Relaxed structures: AsOF

In AsOF, every As atom was replaced by P or Sb. Each began in the structure of AsOF, and the atoms and the lattice relaxed within its symmetry.

POF (Pna21), unstable to distortion according to a learned potential, relaxed in r2SCAN+D3(BJ) (doubtful: two programs disagree under rVV10):
{"group": "Pna2_1", "cell": {"a": 4.995, "b": 9.135, "c": 4.266}, "sites": [["F", "4a", 0.2229, 0.1801, 0.1736], ["O", "4a", 0.0617, 0.9356, 0.3005], ["P", "4a", 0.204, 0.0231, 0.0174]]}

POF (Pna21), unstable to distortion according to a learned potential, relaxed in rVV10 (doubtful: two programs disagree under rVV10):
{"group": "Pna2_1", "cell": {"a": 5.071, "b": 9.014, "c": 4.312}, "sites": [["F", "4a", 0.2246, 0.185, 0.1777], ["O", "4a", 0.0611, 0.9318, 0.2972], ["P", "4a", 0.2052, 0.0231, 0.0166]]}

POF (Pna21), unstable to distortion according to a learned potential, relaxed in HSE06+D3(BJ):
{"group": "Pna2_1", "cell": {"a": 5.02, "b": 9.317, "c": 4.295}, "sites": [["F", "4a", 0.2255, 0.1763, 0.1655], ["O", "4a", 0.0618, 0.94, 0.3064], ["P", "4a", 0.2021, 0.0214, 0.0197]]}

SbOF (Pna21), relaxed in r2SCAN+D3(BJ) (doubtful: two programs disagree under rVV10):
{"group": "Pna2_1", "cell": {"a": 5.804, "b": 7.811, "c": 4.461}, "sites": [["F", "4a", 0.1121, 0.2587, 0.2383], ["O", "4a", 0.1034, 0.9136, 0.2856], ["Sb", "4a", 0.2061, 0.0711, 0.9676]]}

SbOF (Pna21), relaxed in rVV10 (doubtful: two programs disagree under rVV10):
{"group": "Pna2_1", "cell": {"a": 5.928, "b": 7.586, "c": 4.547}, "sites": [["F", "4a", 0.0976, 0.2753, 0.2399], ["O", "4a", 0.1095, 0.9113, 0.2874], ["Sb", "4a", 0.2045, 0.0777, 0.9642]]}

SbOF (Pna21), relaxed in HSE06+D3(BJ):
{"group": "Pna2_1", "cell": {"a": 5.77, "b": 7.681, "c": 4.577}, "sites": [["F", "4a", 0.1201, 0.2597, 0.2344], ["O", "4a", 0.091, 0.9092, 0.2804], ["Sb", "4a", 0.2094, 0.0655, 0.9768]]}
